Crystal record: Li3MgCr2Pd18 (I4mm)

This crystal was built from Mg2WPd9 (P4/mmm) by replacing 75% of the Mg by Li in an ordered pattern, then replacing W by Cr.

Structure relaxed by r2SCAN in our DFT code. Relaxed separately: PBEsol (our DFT code) and the machine-learned potential SevenNet-0.

Computing times, on virtual CPUs of a shared AMD EPYC server
Method | k-points | One run
r2SCAN (our DFT code) | 6×6×6 | 2.2 min on 8 CPUs
r2SCAN (VASP) | 6×6×6 | not given
PBEsol (our DFT code) | 6×6×6 | 3.6 min on 2 CPUs
r2SCAN+rVV10 (our DFT code) | 6×6×6 | 3.7 min on 4 CPUs
SevenNet-0 | n/a | under 1 s on 1 CPU
One run is the wall time to compute the 24-atom cell from scratch, at fixed geometry with those k-points, plus any analysis of its bands, orbitals and charges, which differs between methods.

r2SCAN tends to overstate a metal's moments. Bulk Li3MgCr2Pd18 was computed with parallel spins. At its relaxed geometry under PBEsol, one antiparallel start ends about 60 meV per magnetic atom lower, so the moment, gap and stability given are not the ground state's. That test may not hold for r2SCAN, which finds much larger moments.

The crystal is tetragonal, I4mm (No. 107), with a = 5.492 Å, c = 23.231 Å. Its sites are Li 2a (0, 0, 0.1669), 2a (0, 0, 0.6682), 2a (0, 0, 0.3315); Mg 2a (0, 0, 0.8317); Pd 4b (0, 1/2, 0.0008), 8c (0.249, 0.249, 0.2487), 4b (0, 1/2, 0.1665), 4b (0, 1/2, 0.3328), 8c (0.250, 0.250, 0.0840), 8c (0.249, 0.249, 0.4173); Cr 2a (0, 0, 0.0004), 2a (0, 0, 0.5012).

At 0 K, SevenNet-0 finds no imaginary vibration at the zone centre.

Property | Method and value
Formation energy (eV/atom) | r2SCAN gives −0.250, PBEsol gives −0.203, SevenNet-0 gives −0.281
Spin moment per atom (μB) | r2SCAN gives 0.26, PBEsol gives 0.24
Volume per atom (Å³) | r2SCAN gives 14.60, PBEsol gives 14.18, SevenNet-0 gives 14.93
Bulk modulus (GPa) | SevenNet-0 gives 134

It has no band gap in r2SCAN, and the states at the Fermi level are mainly Pd d.